Relaxed structures: LiYPdSi

In LiYPdSi, every Pd atom was replaced by Ni or Pt. Each began in the structure of LiYPdSi, and the atoms and the lattice relaxed within its symmetry.

LiYPdSi (F-43m), relaxed in HSE06 (our DFT code):
{"group": "F-43m", "cell": {"a": 6.425}, "sites": [["Li", "4a", 0, 0, 0], ["Pd", "4b", 0, 0, 0.5], ["Si", "4d", 0.25, 0.25, 0.75], ["Y", "4c", 0.25, 0.25, 0.25]]}

LiYPdSi (F-43m), relaxed in r2SCAN50 (our DFT code):
{"group": "F-43m", "cell": {"a": 6.393}, "sites": [["Li", "4a", 0, 0, 0], ["Pd", "4b", 0, 0, 0.5], ["Si", "4d", 0.25, 0.25, 0.75], ["Y", "4c", 0.25, 0.25, 0.25]]}

LiYPdSi (F-43m), relaxed in AM05 (SIESTA):
{"group": "F-43m", "cell": {"a": 6.387}, "sites": [["Li", "4a", 0, 0, 0], ["Pd", "4b", 0, 0, 0.5], ["Si", "4d", 0.25, 0.25, 0.75], ["Y", "4c", 0.25, 0.25, 0.25]]}

LiYNiSi (F-43m), relaxed in PBEsol (our DFT code):
{"group": "F-43m", "cell": {"a": 6.161}, "sites": [["Li", "4a", 0, 0, 0], ["Ni", "4b", 0, 0, 0.5], ["Si", "4d", 0.25, 0.25, 0.75], ["Y", "4c", 0.25, 0.25, 0.25]]}

LiYNiSi (F-43m), relaxed in LDA (GPAW):
{"group": "F-43m", "cell": {"a": 6.102}, "sites": [["Li", "4a", 0, 0, 0], ["Ni", "4b", 0, 0, 0.5], ["Si", "4d", 0.25, 0.25, 0.75], ["Y", "4c", 0.25, 0.25, 0.25]]}

LiYNiSi (F-43m), relaxed in HSE06 (our DFT code):
{"group": "F-43m", "cell": {"a": 6.202}, "sites": [["Li", "4a", 0, 0, 0], ["Ni", "4b", 0, 0, 0.5], ["Si", "4d", 0.25, 0.25, 0.75], ["Y", "4c", 0.25, 0.25, 0.25]]}

LiYNiSi (F-43m), relaxed in r2SCAN50 (our DFT code):
{"group": "F-43m", "cell": {"a": 6.168}, "sites": [["Li", "4a", 0, 0, 0], ["Ni", "4b", 0, 0, 0.5], ["Si", "4d", 0.25, 0.25, 0.75], ["Y", "4c", 0.25, 0.25, 0.25]]}

LiYNiSi (F-43m), relaxed in AM05 (SIESTA):
{"group": "F-43m", "cell": {"a": 6.163}, "sites": [["Li", "4a", 0, 0, 0], ["Ni", "4b", 0, 0, 0.5], ["Si", "4d", 0.25, 0.25, 0.75], ["Y", "4c", 0.25, 0.25, 0.25]]}

LiYPtSi (F-43m), relaxed in HSE06 (our DFT code):
{"group": "F-43m", "cell": {"a": 6.417}, "sites": [["Li", "4a", 0, 0, 0], ["Pt", "4b", 0, 0, 0.5], ["Si", "4d", 0.25, 0.25, 0.75], ["Y", "4c", 0.25, 0.25, 0.25]]}

LiYPtSi (F-43m), relaxed in r2SCAN50 (our DFT code):
{"group": "F-43m", "cell": {"a": 6.38}, "sites": [["Li", "4a", 0, 0, 0], ["Pt", "4b", 0, 0, 0.5], ["Si", "4d", 0.25, 0.25, 0.75], ["Y", "4c", 0.25, 0.25, 0.25]]}

LiYPtSi (F-43m), relaxed in AM05 (SIESTA):
{"group": "F-43m", "cell": {"a": 6.389}, "sites": [["Li", "4a", 0, 0, 0], ["Pt", "4b", 0, 0, 0.5], ["Si", "4d", 0.25, 0.25, 0.75], ["Y", "4c", 0.25, 0.25, 0.25]]}

LiYNiSi (F-43m), held on the lattice of LiYPdSi, spin-polarized, relaxed in r2SCAN (our DFT code):
{"group": "F-43m", "cell": {"a": 6.435}, "sites": [["Li", "4a", 0, 0, 0], ["Ni", "4b", 0, 0, 0.5], ["Si", "4d", 0.25, 0.25, 0.75], ["Y", "4c", 0.25, 0.25, 0.25]]}

LiYNiSi (F-43m), held on the lattice of LiYPdSi, spin-polarized, relaxed in PBEsol (our DFT code):
{"group": "F-43m", "cell": {"a": 6.38}, "sites": [["Li", "4a", 0, 0, 0], ["Ni", "4b", 0, 0, 0.5], ["Si", "4d", 0.25, 0.25, 0.75], ["Y", "4c", 0.25, 0.25, 0.25]]}

LiYNiSi (F-43m), held on the lattice of LiYPdSi, spin-polarized, relaxed in LDA (GPAW):
{"group": "F-43m", "cell": {"a": 6.325}, "sites": [["Li", "4a", 0, 0, 0], ["Ni", "4b", 0, 0, 0.5], ["Si", "4d", 0.25, 0.25, 0.75], ["Y", "4c", 0.25, 0.25, 0.25]]}

LiYNiSi (F-43m), held on the lattice of LiYPdSi, spin-polarized, relaxed in AM05 (SIESTA):
{"group": "F-43m", "cell": {"a": 6.387}, "sites": [["Li", "4a", 0, 0, 0], ["Ni", "4b", 0, 0, 0.5], ["Si", "4d", 0.25, 0.25, 0.75], ["Y", "4c", 0.25, 0.25, 0.25]]}
